Computed properties of Mo4SiC2P (P-6m2)

This crystal was modelled from Nb4SiC2P (P-6m2) by replacing Nb by Mo.

Method
Our DFT code relaxed the cell in r2SCAN, with our DFT code's soft PAW datasets, plane waves to 500 eV, Gaussian smearing of 0.1 eV. That geometry also served for the hybrid HSE06 (our DFT code). A copy was also relaxed with PBEsol (our DFT code).

Computing times, on virtual CPUs of a shared Intel Xeon server
Method | k-points | One run
r2SCAN (our DFT code) | 13×13×3 | 71 s on 1 CPU
PBEsol (our DFT code) | 13×13×3 | 29 s on 1 CPU
SCAN (GPAW) | 13×13×3 | not given
HISS+SOC (our DFT code) | 11×11×3 | 2.5 min on 16 CPUs
HSE06 (our DFT code) | 11×11×3 | 73 s on 4 CPUs
One run is the wall time to compute the 8-atom cell from scratch, at fixed geometry with those k-points, plus any analysis of its bands, orbitals and charges, which differs between methods.

The formation energy's elemental references include diamond-cubic C and orthorhombic P. HSE06 tends to make a metal's bands too wide and its moments too large, so a GGA is often nearer to measurement. The density of states is a broadened average over interpolated bands, and can be 20% or more from the value at the Fermi level itself.

Properties
Formation energy (eV/atom): r2SCAN gives −0.166, PBEsol gives −0.238
Volume per atom (Å³): r2SCAN gives 12.74, PBEsol gives 12.49
Bulk modulus (GPa): PBEsol gives 242
Density of states at E_F (states/eV per atom): r2SCAN gives 0.61, HSE06 gives 0.49, PBEsol gives 0.62

It has no band gap in r2SCAN, and the states at the Fermi level are mainly Mo d. It has none in HISS+SOC or HSE06 either.

Stability
At 0 K, PBEsol finds an imaginary vibration in a supercell of 400 atoms, which may only come from too few k-points.

Structure
The crystal is hexagonal (P-6m2). Its primitive cell in JSON:
{"lattice_angstrom": [[3.1501, 0.0, 0.0], [-1.5751, 2.7281, 0.0], [0.0, 0.0, 11.8592]], "species": ["C", "C", "Si", "P", "Mo", "Mo", "Mo", "Mo"], "fractional": [[0.6667, 0.3333, 0.2538], [0.6667, 0.3333, 0.7462], [0.0, 0.0, 0.0], [0.3333, 0.6667, 0.5], [0.0, 0.0, 0.3508], [0.0, 0.0, 0.6492], [0.3333, 0.6667, 0.1617], [0.3333, 0.6667, 0.8383]]}